Orthorhombic Ti4CrMoCo2 from first principles

Ti4CrMoCo2 was built from Ti2CrCo (P4/mmm) by making a 2 + 2 superlattice of Cr and Mo (110) planes.

Method
The geometry is from PBEsol (our DFT code, 420 eV cutoff) under symmetry constraints. Single-point runs followed with r2SCAN (VASP). Values from the machine-learned potential MACE-MPA-0 follow a separate relaxation.

Computing times, on virtual CPUs of a shared AMD EPYC server
Method | k-points | One run
PBEsol (our DFT code) | 8×5×4 | 2.8 min on 2 CPUs
r2SCAN (VASP) | 8×5×4 | not given
MACE-MPA-0 | n/a | under 1 s on 1 CPU
PBEsol+DMFT (w2dynamics) | 8×6×4 | not given
One run is the wall time to compute the 16-atom cell from scratch, at fixed geometry with those k-points, plus any analysis of its bands, orbitals and charges, which differs between methods. DMFT's k-points and times are for primitive cells, which can have fewer atoms, and one run covers its bands and all the iterations of its loop.

The spins were started parallel, and another order may lie lower.

Structure
data_Ti4CrMoCo2
_symmetry_space_group_name_H-M 'Pmma'
_symmetry_Int_Tables_number 51
_cell_length_a 4.241
_cell_length_b 6.006
_cell_length_c 8.487
_cell_angle_alpha 90
_cell_angle_beta 90
_cell_angle_gamma 90
loop_
_atom_site_label
_atom_site_fract_x
_atom_site_fract_y
_atom_site_fract_z
Ti1 0.25 0.256 0.3713
Ti2 0.75 0.2527 0.1208
Mo1 0.25 0 0.6294
Cr1 0.25 0 0.1202
Co1 0.25 0.5 0.6271
Co2 0.25 0.5 0.1234

Properties
Property | Method and value
Formation energy (eV/atom) | PBEsol gives −0.242, MACE-MPA-0 gives −0.237
Spin moment per atom (μB) | PBEsol gives 0.07, r2SCAN gives 0.28
Volume per atom (Å³) | PBEsol gives 13.51, MACE-MPA-0 gives 13.95
Bulk modulus (GPa) | MACE-MPA-0 gives 160

It has no band gap in PBEsol, and the states at the Fermi level are mainly Ti d, Co d and Cr d. The hybrid HSE06 in our DFT code has no result, as its electronic state failed the program's own checks. The hybrid HSEsol in our DFT code has no result, as its electronic state failed the program's own checks. Dynamical mean-field theory (PBEsol+DMFT in w2dynamics; U = 7.3 eV and J = 0.88 eV on Co d; U = 4.5 eV and J = 0.7 eV on Cr d; U = 3.2 eV and J = 0.53 eV on Mo d; U = 3.7 eV and J = 0.57 eV on Ti d) describes the paramagnet at 600 K. Such results depend on U and J. The paramagnet is a Fermi liquid. It has a mass enhancement of 1.4 and unscreened d moments of up to 0.8 μB.

Stability
At 0 K, MACE-MPA-0 finds no imaginary vibration in a supercell of 64 atoms.